Relaxed structures: MoW3Te8

The amount of Br in MoW3Te8 was varied, by putting it in place of one Te atom (site 7 of 8) in cells of 24 and 12 atoms. In each cell the atoms and the lattice relaxed.

MoW3Te8 (Pm), relaxed in rev-vdW-DF2 (VASP):
{"group": "Pm", "cell": {"a": 6.296, "b": 3.508, "c": 14.089, "beta": 90.02}, "sites": [["Mo", "1b", 0.9294, 0.5, 0.5155], ["Te", "1a", 0.1778, 0, 0.4046], ["Te", "1a", 0.3276, 0, 0.8582], ["Te", "1a", 0.6751, 0, 0.1106], ["Te", "1a", 0.8288, 0, 0.656], ["Te", "1b", 0.1702, 0.5, 0.1566], ["Te", "1b", 0.3253, 0.5, 0.6108], ["Te", "1b", 0.672, 0.5, 0.3594], ["Te", "1b", 0.8227, 0.5, 0.9041], ["W", "1a", 0.0719, 0, 0.0151], ["W", "1a", 0.5732, 0, 0.5002], ["W", "1b", 0.4258, 0.5, 0.9996]]}

Br substituting for Te (site 7 of 8) in MoW3Te8 (Pm), 6.25% Br, relaxed in r2SCAN+D3(BJ) (VASP):
24
Lattice="6.9956 0 0 3.4978 -6.256 0.1526 -3.4978 0.3316 -14.2529" pbc="T T T"
W 1.937 -3.277 -14.144
W 5.059 -3.277 -14.144
W 3.498 -5.537 -13.93
W 0 -5.446 -13.844
Br 0 -1.779 -12.802
Te 3.498 -1.662 -12.544
Te 1.785 -4.844 -11.926
Te 5.211 -4.844 -11.926
Te 1.739 -1.914 -9.042
Te 5.256 -1.914 -9.042
Te 3.498 -4.991 -8.351
Te 6.996 -4.985 -8.353
W 0 -2.49 -7.055
W 3.498 -2.489 -7.074
Mo 1.748 -0.242 -6.903
Mo 5.248 -0.242 -6.903
Te 1.752 -3.99 -5.46
Te 5.243 -3.99 -5.46
Te 0 -0.824 -4.927
Te 3.498 -0.841 -4.932
Te 6.996 -4.372 -1.926
Te 3.498 -4.183 -1.743
Te 1.681 -1.177 -1.348
Te 5.314 -1.177 -1.348

Br substituting for Te (site 7 of 8) in MoW3Te8 (Pm), 6.25% Br, relaxed in rev-vdW-DF2 (VASP):
24
Lattice="6.9933 0 0 3.4966 -6.2629 0.1588 -3.4966 0.3467 -14.2312" pbc="T T T"
W 1.935 -3.246 -14.121
W 5.058 -3.246 -14.121
W 3.497 -5.51 -13.899
W 0 -5.408 -13.815
Br 0 -1.747 -12.788
Te 3.497 -1.621 -12.507
Te 1.785 -4.807 -11.873
Te 5.208 -4.807 -11.873
Te 1.738 -1.923 -9.053
Te 5.255 -1.923 -9.053
Te 3.497 -5.014 -8.343
Te 6.993 -5.007 -8.345
W 3.497 -2.502 -7.064
W 0 -2.502 -7.043
Mo 1.746 -0.26 -6.886
Mo 5.247 -0.26 -6.886
Te 1.752 -4.011 -5.434
Te 5.241 -4.011 -5.434
Te 3.497 -0.859 -4.894
Te 0 -0.841 -4.888
Te 6.993 -4.367 -1.949
Te 3.497 -4.172 -1.767
Te 1.68 -1.159 -1.358
Te 5.313 -1.159 -1.358

Br substituting for Te (site 7 of 8) in MoW3Te8 (Pm), 12.5% Br, relaxed in r2SCAN+D3(BJ) (VASP):
12
Lattice="3.4731 0 0 0 6.2546 -0.1275 0 -0.2834 14.2645" pbc="T T T"
W 1.737 2.553 -0.001
W 0 0.358 0.209
Br 0 4.115 1.448
Te 1.737 0.98 2.202
Te 1.737 4.12 5.068
Te 0 1.053 5.744
W 0 3.538 7.053
Mo 1.737 5.791 7.207
Te 1.737 2.028 8.654
Te 0 5.195 9.186
Te 0 1.63 12.305
Te 1.737 4.724 12.774

Br substituting for Te (site 7 of 8) in MoW3Te8 (Pm), 12.5% Br, relaxed in rev-vdW-DF2 (VASP):
12
Lattice="3.4702 0 0 0 6.2588 -0.1333 0 -0.297 14.2542" pbc="T T T"
W 1.735 2.568 -0.005
W 0 0.369 0.215
Br 0 4.143 1.442
Te 1.735 1.005 2.23
Te 1.735 4.109 5.034
Te 0 1.03 5.73
W 0 3.524 7.041
Mo 1.735 5.771 7.202
Te 1.735 2.006 8.66
Te 0 5.175 9.204
Te 0 1.619 12.265
Te 1.735 4.724 12.744
